Orthorhombic SrSi2 from first principles

SrSi2 was derived from BaSi2 (Pnma) by replacing Ba by Sr.

We optimised the atoms and lattice with plane-wave PBEsol in VASP, keeping the symmetry. We then ran the hybrid HSE06@PBE (GPAW) and r2SCAN (Quantum ESPRESSO) on the result. For comparison we relaxed it with the machine-learned potential PET-MAD-S 1.6.

Computing times, on virtual CPUs of a shared server
Method | k-points | One run
PBEsol (VASP) | 3×3×2 | not given
r2SCAN (Quantum ESPRESSO) | 3×3×2 | 3.2 min on 6 CPUs
HSE06@PBE (GPAW) | 2×2×1 | not given
PET-MAD-S 1.6 | n/a | under 1 s on 1 CPU
One run is the wall time to compute the 24-atom cell from scratch, at fixed geometry with those k-points, plus any analysis of its bands, orbitals and charges, which differs between methods.

The HSE06@PBE k-mesh misses a band edge, which was reached by a step of 0.32 eV along the PBEsol bands. In PBEsol, the valence edge lies off the points of symmetry and was only roughly located, which at times puts the hole mass 10% or more off.

The crystal is orthorhombic, Pnma (No. 62), with a = 8.476 Å, b = 6.373 Å, c = 10.936 Å. Its sites are Si 8d (0.193, 0.062, 0.1468), 4c (0.197, 1/4, 0.9575), 4c (0.429, 1/4, 0.0906); Sr 4c (0.341, 1/4, 0.4052), 4c (0.016, 1/4, 0.6945).

At 0 K, PET-MAD-S 1.6 finds no imaginary vibration in a supercell of 48 atoms.

Band gap (eV): PBEsol gives 0.46, HSE06@PBE gives 0.99, r2SCAN gives 0.66
Formation energy (eV/atom): PBEsol gives −0.360, PET-MAD-S 1.6 gives −0.393
Volume per atom (Å³): PBEsol gives 24.62, PET-MAD-S 1.6 gives 25.79
Bulk modulus (GPa): PET-MAD-S 1.6 gives 40
Harmonic-mean electron mass (m_e): PBEsol gives 0.345
Harmonic-mean hole mass (m_e): PBEsol gives 0.30

In PBEsol the gap is indirect; the valence edge is mainly Si p; the conduction edge is mainly Si p and Sr d.

A sample of this composition has been made, with a cell that fits I41/amd (quoted by Nentwich et al., 2020).